Relaxed structures: FeCo2Ni2

In FeCo2Ni2, one Co atom in 18 (next to 8 Co and 4 Fe) was replaced by Ru, Pd or Au. All runs used one cell of 45 atoms, in which the atoms and the lattice relaxed.

FeCo2Ni2 (I4mm), spin-polarized, relaxed in r2SCAN:
{"group": "I4mm", "cell": {"a": 2.475, "c": 17.714}, "sites": [["Co", "2a", 0, 0, 0.2008], ["Co", "2a", 0, 0, 0.6041], ["Fe", "2a", 0, 0, 0.999], ["Ni", "2a", 0, 0, 0.3973], ["Ni", "2a", 0, 0, 0.7988]]}

Ru substituting for Co (next to 8 Co and 4 Fe) in FeCo2Ni2 (I4mm), 1 in 18, spin-polarized, relaxed in r2SCAN:
{"group": "I4mm", "cell": {"a": 7.446, "c": 17.803}, "sites": [["Co", "2a", 0, 0, 0.8675], ["Co", "8c", 0.1672, 0.1672, 0.7708], ["Co", "8c", 0.1695, 0.1695, 0.3694], ["Co", "8d", 0, 0.3329, 0.8684], ["Co", "8d", 0, 0.3384, 0.2708], ["Fe", "2a", 0, 0, 0.6656], ["Fe", "8c", 0.1693, 0.1693, 0.1635], ["Fe", "8d", 0, 0.333, 0.6651], ["Ni", "2a", 0, 0, 0.0641], ["Ni", "2a", 0, 0, 0.4649], ["Ni", "8c", 0.1658, 0.1658, 0.9661], ["Ni", "8c", 0.166, 0.166, 0.5634], ["Ni", "8d", 0, 0.3336, 0.4657], ["Ni", "8d", 0, 0.3338, 0.0636], ["Ru", "2a", 0, 0, 0.2703]]}

Ru substituting for Co (next to 8 Co and 4 Fe) in FeCo2Ni2 (I4mm), 1 in 18, spin-polarized, relaxed in PBEsol:
{"group": "I4mm", "cell": {"a": 7.385, "c": 17.492}, "sites": [["Co", "2a", 0, 0, 0.8663], ["Co", "8c", 0.1667, 0.1667, 0.7695], ["Co", "8c", 0.1691, 0.1691, 0.3674], ["Co", "8d", 0, 0.3329, 0.8666], ["Co", "8d", 0, 0.3369, 0.2693], ["Fe", "2a", 0, 0, 0.6668], ["Fe", "8c", 0.1689, 0.1689, 0.1655], ["Fe", "8d", 0, 0.3332, 0.6663], ["Ni", "2a", 0, 0, 0.0662], ["Ni", "2a", 0, 0, 0.4649], ["Ni", "8c", 0.1661, 0.1661, 0.9658], ["Ni", "8c", 0.1661, 0.1661, 0.5654], ["Ni", "8d", 0, 0.3335, 0.4654], ["Ni", "8d", 0, 0.3335, 0.0656], ["Ru", "2a", 0, 0, 0.2681]]}

Pd substituting for Co (next to 8 Co and 4 Fe) in FeCo2Ni2 (I4mm), 1 in 18, spin-polarized, relaxed in r2SCAN:
{"group": "I4mm", "cell": {"a": 7.459, "c": 17.74}, "sites": [["Co", "2a", 0, 0, 0.8676], ["Co", "8c", 0.1662, 0.1662, 0.7709], ["Co", "8c", 0.1708, 0.1708, 0.3689], ["Co", "8d", 0, 0.3321, 0.8684], ["Co", "8d", 0, 0.3389, 0.2711], ["Fe", "2a", 0, 0, 0.6655], ["Fe", "8c", 0.1707, 0.1707, 0.1639], ["Fe", "8d", 0, 0.3327, 0.6652], ["Ni", "2a", 0, 0, 0.0658], ["Ni", "2a", 0, 0, 0.4643], ["Ni", "8c", 0.1658, 0.1658, 0.5634], ["Ni", "8c", 0.166, 0.166, 0.9663], ["Ni", "8d", 0, 0.3334, 0.4656], ["Ni", "8d", 0, 0.3338, 0.0637], ["Pd", "2a", 0, 0, 0.2678]]}

Pd substituting for Co (next to 8 Co and 4 Fe) in FeCo2Ni2 (I4mm), 1 in 18, spin-polarized, relaxed in PBEsol:
{"group": "I4mm", "cell": {"a": 7.405, "c": 17.5}, "sites": [["Co", "2a", 0, 0, 0.8662], ["Co", "8c", 0.1665, 0.1665, 0.7695], ["Co", "8c", 0.1709, 0.1709, 0.3683], ["Co", "8d", 0, 0.3322, 0.8669], ["Co", "8d", 0, 0.339, 0.2697], ["Fe", "2a", 0, 0, 0.6666], ["Fe", "8c", 0.1712, 0.1712, 0.1647], ["Fe", "8d", 0, 0.3329, 0.6661], ["Ni", "2a", 0, 0, 0.0671], ["Ni", "2a", 0, 0, 0.4641], ["Ni", "8c", 0.1657, 0.1657, 0.5649], ["Ni", "8c", 0.1659, 0.1659, 0.9661], ["Ni", "8d", 0, 0.3337, 0.4654], ["Ni", "8d", 0, 0.3339, 0.0654], ["Pd", "2a", 0, 0, 0.2676]]}

Au substituting for Co (next to 8 Co and 4 Fe) in FeCo2Ni2 (I4mm), 1 in 18, spin-polarized, relaxed in r2SCAN:
{"group": "I4mm", "cell": {"a": 7.472, "c": 17.765}, "sites": [["Au", "2a", 0, 0, 0.2673], ["Co", "2a", 0, 0, 0.8676], ["Co", "8c", 0.1658, 0.1658, 0.771], ["Co", "8c", 0.1724, 0.1724, 0.3697], ["Co", "8d", 0, 0.3318, 0.8687], ["Co", "8d", 0, 0.3414, 0.2712], ["Fe", "2a", 0, 0, 0.6656], ["Fe", "8c", 0.1724, 0.1724, 0.1629], ["Fe", "8d", 0, 0.3324, 0.665], ["Ni", "2a", 0, 0, 0.0659], ["Ni", "2a", 0, 0, 0.4643], ["Ni", "8c", 0.1655, 0.1655, 0.5631], ["Ni", "8c", 0.1658, 0.1658, 0.9666], ["Ni", "8d", 0, 0.3336, 0.4656], ["Ni", "8d", 0, 0.3341, 0.0635]]}

Au substituting for Co (next to 8 Co and 4 Fe) in FeCo2Ni2 (I4mm), 1 in 18, spin-polarized, relaxed in PBEsol:
{"group": "I4mm", "cell": {"a": 7.415, "c": 17.534}, "sites": [["Au", "2a", 0, 0, 0.2676], ["Co", "2a", 0, 0, 0.8664], ["Co", "8c", 0.1663, 0.1663, 0.7695], ["Co", "8c", 0.1726, 0.1726, 0.3693], ["Co", "8d", 0, 0.3319, 0.8672], ["Co", "8d", 0, 0.3413, 0.2695], ["Fe", "2a", 0, 0, 0.6665], ["Fe", "8c", 0.1726, 0.1726, 0.1638], ["Fe", "8d", 0, 0.3326, 0.6659], ["Ni", "2a", 0, 0, 0.0672], ["Ni", "2a", 0, 0, 0.464], ["Ni", "8c", 0.1654, 0.1654, 0.5647], ["Ni", "8c", 0.1656, 0.1656, 0.9663], ["Ni", "8d", 0, 0.334, 0.4655], ["Ni", "8d", 0, 0.3341, 0.0653]]}
